Relaxed structures: Pt2CuZn

In Pt2CuZn, one Zn atom in 8 was replaced by Al, Ga or Cd. All runs used one cell of 32 atoms, in which the atoms and the lattice relaxed.

Pt2CuZn (P4/mmm), relaxed in PBEsol:
{"group": "P4/mmm", "cell": {"a": 3.937, "c": 3.508}, "sites": [["Cu", "1a", 0, 0, 0], ["Pt", "2e", 0, 0.5, 0.5], ["Zn", "1c", 0.5, 0.5, 0]]}

Pt2CuZn (P4/mmm), relaxed in r2SCAN+SOC:
{"group": "P4/mmm", "cell": {"a": 3.953, "c": 3.528}, "sites": [["Cu", "1a", 0, 0, 0], ["Pt", "2e", 0, 0.5, 0.5], ["Zn", "1c", 0.5, 0.5, 0]]}

Pt2CuZn (P4/mmm), relaxed in HSE03:
{"group": "P4/mmm", "cell": {"a": 3.98, "c": 3.522}, "sites": [["Cu", "1a", 0, 0, 0], ["Pt", "2e", 0, 0.5, 0.5], ["Zn", "1c", 0.5, 0.5, 0]]}

Pt2CuZn (P4/mmm), relaxed in HSE06:
{"group": "P4/mmm", "cell": {"a": 3.979, "c": 3.517}, "sites": [["Cu", "1a", 0, 0, 0], ["Pt", "2e", 0, 0.5, 0.5], ["Zn", "1c", 0.5, 0.5, 0]]}

Al substituting for Zn in Pt2CuZn (P4/mmm), 1 in 8, relaxed in r2SCAN:
{"group": "I4/mmm", "cell": {"a": 7.927, "c": 14.051}, "sites": [["Al", "2a", 0, 0, 0], ["Cu", "8f", 0.25, 0.25, 0.25], ["Cu", "8h", 0.2474, 0.2474, 0.5], ["Pt", "16n", 0, 0.2486, 0.1229], ["Pt", "16n", 0, 0.2506, 0.3741], ["Zn", "2b", 0, 0, 0.5], ["Zn", "4c", 0, 0.5, 0], ["Zn", "4d", 0, 0.5, 0.25], ["Zn", "4e", 0, 0, 0.2497]]}

Al substituting for Zn in Pt2CuZn (P4/mmm), 1 in 8, relaxed in PBEsol:
{"group": "I4/mmm", "cell": {"a": 7.864, "c": 14.078}, "sites": [["Al", "2a", 0, 0, 0], ["Cu", "8f", 0.25, 0.25, 0.25], ["Cu", "8h", 0.2476, 0.2476, 0.5], ["Pt", "16n", 0, 0.249, 0.1232], ["Pt", "16n", 0, 0.2504, 0.3742], ["Zn", "2b", 0, 0, 0.5], ["Zn", "4c", 0, 0.5, 0], ["Zn", "4d", 0, 0.5, 0.25], ["Zn", "4e", 0, 0, 0.2496]]}

Al substituting for Zn in Pt2CuZn (P4/mmm), 1 in 8, relaxed in r2SCAN+SOC:
{"group": "I4/mmm", "cell": {"a": 7.903, "c": 14.116}, "sites": [["Al", "2b", 0, 0, 0.5], ["Cu", "8f", 0.25, 0.25, 0.25], ["Cu", "8h", 0.2475, 0.2475, 0], ["Pt", "16n", 0, 0.2488, 0.3771], ["Pt", "16n", 0, 0.2505, 0.1259], ["Zn", "2a", 0, 0, 0], ["Zn", "4c", 0, 0.5, 0], ["Zn", "4d", 0, 0.5, 0.25], ["Zn", "4e", 0, 0, 0.2504]]}

Al substituting for Zn in Pt2CuZn (P4/mmm), 1 in 8, relaxed in HSE06:
{"group": "I4/mmm", "cell": {"a": 7.986, "c": 13.953}, "sites": [["Al", "2a", 0, 0, 0], ["Cu", "8f", 0.25, 0.25, 0.25], ["Cu", "8h", 0.2471, 0.2471, 0.5], ["Pt", "16n", 0, 0.2479, 0.1224], ["Pt", "16n", 0, 0.2508, 0.3741], ["Zn", "2b", 0, 0, 0.5], ["Zn", "4c", 0, 0.5, 0], ["Zn", "4d", 0, 0.5, 0.25], ["Zn", "4e", 0, 0, 0.2499]]}

Ga substituting for Zn in Pt2CuZn (P4/mmm), 1 in 8, relaxed in r2SCAN:
{"group": "I4/mmm", "cell": {"a": 7.927, "c": 14.076}, "sites": [["Cu", "8f", 0.25, 0.25, 0.25], ["Cu", "8h", 0.2467, 0.2467, 0.5], ["Ga", "2a", 0, 0, 0], ["Pt", "16n", 0, 0.2494, 0.1234], ["Pt", "16n", 0, 0.2503, 0.3741], ["Zn", "2b", 0, 0, 0.5], ["Zn", "4c", 0, 0.5, 0], ["Zn", "4d", 0, 0.5, 0.25], ["Zn", "4e", 0, 0, 0.2499]]}

Ga substituting for Zn in Pt2CuZn (P4/mmm), 1 in 8, relaxed in PBEsol:
{"group": "I4/mmm", "cell": {"a": 7.868, "c": 14.085}, "sites": [["Cu", "8f", 0.25, 0.25, 0.25], ["Cu", "8h", 0.2469, 0.2469, 0.5], ["Ga", "2a", 0, 0, 0], ["Pt", "16n", 0, 0.2496, 0.1236], ["Pt", "16n", 0, 0.2502, 0.3742], ["Zn", "2b", 0, 0, 0.5], ["Zn", "4c", 0, 0.5, 0], ["Zn", "4d", 0, 0.5, 0.25], ["Zn", "4e", 0, 0, 0.2498]]}

Ga substituting for Zn in Pt2CuZn (P4/mmm), 1 in 8, relaxed in r2SCAN+SOC:
{"group": "I4/mmm", "cell": {"a": 7.902, "c": 14.144}, "sites": [["Cu", "8f", 0.25, 0.25, 0.25], ["Cu", "8h", 0.2468, 0.2468, 0], ["Ga", "2b", 0, 0, 0.5], ["Pt", "16n", 0, 0.2495, 0.3765], ["Pt", "16n", 0, 0.2503, 0.1258], ["Zn", "2a", 0, 0, 0], ["Zn", "4c", 0, 0.5, 0], ["Zn", "4d", 0, 0.5, 0.25], ["Zn", "4e", 0, 0, 0.2502]]}

Ga substituting for Zn in Pt2CuZn (P4/mmm), 1 in 8, relaxed in HSE06:
{"group": "I4/mmm", "cell": {"a": 7.97, "c": 14.04}, "sites": [["Cu", "8f", 0.25, 0.25, 0.25], ["Cu", "8h", 0.2467, 0.2467, 0], ["Ga", "2b", 0, 0, 0.5], ["Pt", "16n", 0, 0.2489, 0.3768], ["Pt", "16n", 0, 0.2504, 0.1259], ["Zn", "2a", 0, 0, 0], ["Zn", "4c", 0, 0.5, 0], ["Zn", "4d", 0, 0.5, 0.25], ["Zn", "4e", 0, 0, 0.2499]]}

Cd substituting for Zn in Pt2CuZn (P4/mmm), 1 in 8, relaxed in r2SCAN:
{"group": "I4/mmm", "cell": {"a": 7.936, "c": 14.216}, "sites": [["Cd", "2a", 0, 0, 0], ["Cu", "8f", 0.25, 0.25, 0.25], ["Cu", "8h", 0.2492, 0.2492, 0.5], ["Pt", "16n", 0, 0.2487, 0.3752], ["Pt", "16n", 0, 0.255, 0.1289], ["Zn", "2b", 0, 0, 0.5], ["Zn", "4c", 0, 0.5, 0], ["Zn", "4d", 0, 0.5, 0.25], ["Zn", "4e", 0, 0, 0.2497]]}

Cd substituting for Zn in Pt2CuZn (P4/mmm), 1 in 8, relaxed in PBEsol:
{"group": "I4/mmm", "cell": {"a": 7.88, "c": 14.199}, "sites": [["Cd", "2a", 0, 0, 0], ["Cu", "8f", 0.25, 0.25, 0.25], ["Cu", "8h", 0.2493, 0.2493, 0.5], ["Pt", "16n", 0, 0.2488, 0.3751], ["Pt", "16n", 0, 0.2546, 0.1287], ["Zn", "2b", 0, 0, 0.5], ["Zn", "4c", 0, 0.5, 0], ["Zn", "4d", 0, 0.5, 0.25], ["Zn", "4e", 0, 0, 0.2498]]}

Cd substituting for Zn in Pt2CuZn (P4/mmm), 1 in 8, relaxed in r2SCAN+SOC:
{"group": "I4/mmm", "cell": {"a": 7.912, "c": 14.283}, "sites": [["Cd", "2b", 0, 0, 0.5], ["Cu", "8f", 0.25, 0.25, 0.25], ["Cu", "8h", 0.2491, 0.2491, 0], ["Pt", "16n", 0, 0.2488, 0.1249], ["Pt", "16n", 0, 0.2548, 0.3711], ["Zn", "2a", 0, 0, 0], ["Zn", "4c", 0, 0.5, 0], ["Zn", "4d", 0, 0.5, 0.25], ["Zn", "4e", 0, 0, 0.2502]]}

Cd substituting for Zn in Pt2CuZn (P4/mmm), 1 in 8, relaxed in HSE03:
{"group": "I4/mmm", "cell": {"a": 7.968, "c": 14.253}, "sites": [["Cd", "2b", 0, 0, 0.5], ["Cu", "8f", 0.25, 0.25, 0.25], ["Cu", "8h", 0.2495, 0.2495, 0], ["Pt", "16n", 0, 0.2488, 0.1249], ["Pt", "16n", 0, 0.2548, 0.3713], ["Zn", "2a", 0, 0, 0], ["Zn", "4c", 0, 0.5, 0], ["Zn", "4d", 0, 0.5, 0.25], ["Zn", "4e", 0, 0, 0.2503]]}

Cd substituting for Zn in Pt2CuZn (P4/mmm), 1 in 8, relaxed in HSE06:
{"group": "I4/mmm", "cell": {"a": 7.976, "c": 14.193}, "sites": [["Cd", "2a", 0, 0, 0], ["Cu", "8f", 0.25, 0.25, 0.25], ["Cu", "8h", 0.2495, 0.2495, 0.5], ["Pt", "16n", 0, 0.2488, 0.3751], ["Pt", "16n", 0, 0.2549, 0.1287], ["Zn", "2b", 0, 0, 0.5], ["Zn", "4c", 0, 0.5, 0], ["Zn", "4d", 0, 0.5, 0.25], ["Zn", "4e", 0, 0, 0.2497]]}
